Relaxed structures: Ni7GeAs2

In Ni7GeAs2, every Ge atom was replaced by Si or Ga. Each began in the structure of Ni7GeAs2, and the atoms and the lattice relaxed within its symmetry.

Ni7GeAs2 (I4/mmm), relaxed in PBEsol (VASP):
{"group": "I4/mmm", "cell": {"a": 3.593, "c": 18.923}, "sites": [["As", "4e", 0, 0, 0.1699], ["Ge", "2b", 0, 0, 0.5], ["Ni", "2a", 0, 0, 0], ["Ni", "4d", 0, 0.5, 0.25], ["Ni", "8g", 0, 0.5, 0.0911]]}

Ni7GeAs2 (I4/mmm), relaxed in MS-B86bl (VASP):
{"group": "I4/mmm", "cell": {"a": 3.586, "c": 19.109}, "sites": [["As", "4e", 0, 0, 0.1697], ["Ge", "2b", 0, 0, 0.5], ["Ni", "2a", 0, 0, 0], ["Ni", "4d", 0, 0.5, 0.25], ["Ni", "8g", 0, 0.5, 0.0907]]}

Ni7GeAs2 (I4/mmm), relaxed in SCAN (VASP):
{"group": "I4/mmm", "cell": {"a": 3.59, "c": 18.759}, "sites": [["As", "4e", 0, 0, 0.1702], ["Ge", "2b", 0, 0, 0.5], ["Ni", "2a", 0, 0, 0], ["Ni", "4d", 0, 0.5, 0.25], ["Ni", "8g", 0, 0.5, 0.0919]]}

Ni7SiAs2 (I4/mmm), relaxed in PBEsol (VASP):
{"group": "I4/mmm", "cell": {"a": 3.56, "c": 18.898}, "sites": [["As", "4e", 0, 0, 0.1687], ["Ni", "2a", 0, 0, 0], ["Ni", "4d", 0, 0.5, 0.25], ["Ni", "8g", 0, 0.5, 0.0879], ["Si", "2b", 0, 0, 0.5]]}

Ni7GaAs2 (I4/mmm), relaxed in PBEsol (VASP):
{"group": "I4/mmm", "cell": {"a": 3.614, "c": 18.704}, "sites": [["As", "4e", 0, 0, 0.1697], ["Ga", "2b", 0, 0, 0.5], ["Ni", "2a", 0, 0, 0], ["Ni", "4d", 0, 0.5, 0.25], ["Ni", "8g", 0, 0.5, 0.092]]}

Ni7GaAs2 (I4/mmm), relaxed in MS-B86bl (VASP):
{"group": "I4/mmm", "cell": {"a": 3.621, "c": 18.77}, "sites": [["As", "4e", 0, 0, 0.1697], ["Ga", "2b", 0, 0, 0.5], ["Ni", "2a", 0, 0, 0], ["Ni", "4d", 0, 0.5, 0.25], ["Ni", "8g", 0, 0.5, 0.092]]}

Ni7GaAs2 (I4/mmm), relaxed in SCAN (VASP):
{"group": "I4/mmm", "cell": {"a": 3.608, "c": 18.57}, "sites": [["As", "4e", 0, 0, 0.1697], ["Ga", "2b", 0, 0, 0.5], ["Ni", "2a", 0, 0, 0], ["Ni", "4d", 0, 0.5, 0.25], ["Ni", "8g", 0, 0.5, 0.0924]]}
